PdNi7Ge4Si4 (Pm)

The starting structure is that of NiSi (Pnma), with 1/2 of the Si replaced by Ge and 1/8 of the Ni replaced by Pd in one ordered arrangement.

How was it computed?
We optimised the atoms and lattice with plane-wave PBE, keeping the symmetry. For comparison we relaxed it with the machine-learned potential PET-OMat-S.

Computing times, on virtual CPUs of a shared Intel Xeon (Granite Rapids) server
Method | k-points | One run
PBE | 6×10×3 | 2 min on 4 CPUs
r2SCAN | 6×10×3 | 81 s on 8 CPUs
PET-OMat-S | n/a | under 1 s on 1 CPU
One run is the wall time to compute the 16-atom cell from scratch, at fixed geometry with those k-points, plus any analysis of its bands, orbitals and charges, which differs between methods.

The density of states is a broadened average over interpolated bands, and can be 20% or more from the value at the Fermi level itself. The properties listed below are for a state with no moment on Ni. The k-mesh alone can make changes of about 3% in the density of states, so its trend here is hardly resolved.

What does the calculation predict?
Property | Method and value
Formation energy (eV/atom) | PBE gives −0.398, PET-OMat-S gives −0.378
Bulk modulus (GPa) | PET-OMat-S gives 144
Density of states within 0.4 eV of E_F (states/eV per atom) | PBE gives 0.32

What is known of its stability?
At 0 K, PET-OMat-S finds no imaginary vibration in a supercell of 32 atoms.

Where are the atoms?
The crystal is monoclinic, Pm (No. 6), with a = 5.814 Å, b = 3.399 Å, c = 10.808 Å, β = 90.1°. Its sites are Si 1a (0.579, 0, 0.4070), 1b (0.419, 1/2, 0.0970), 1b (0.427, 1/2, 0.5796), 1a (0.908, 0, 0.6483); Ni 1b (0.678, 1/2, 0.2588), 1a (0.321, 0, 0.2456), 1b (0.805, 1/2, 0.0137), 1a (0.194, 0, 0.4973), 1b (0.696, 1/2, 0.7400), 1b (0.804, 1/2, 0.4998), 1a (0.195, 0, 0.0055); Ge 1a (0.915, 0, 0.1629), 1b (0.089, 1/2, 0.3443), 1a (0.591, 0, 0.9111), 1b (0.065, 1/2, 0.8493); Pd 1a (0.314, 0, 0.7398).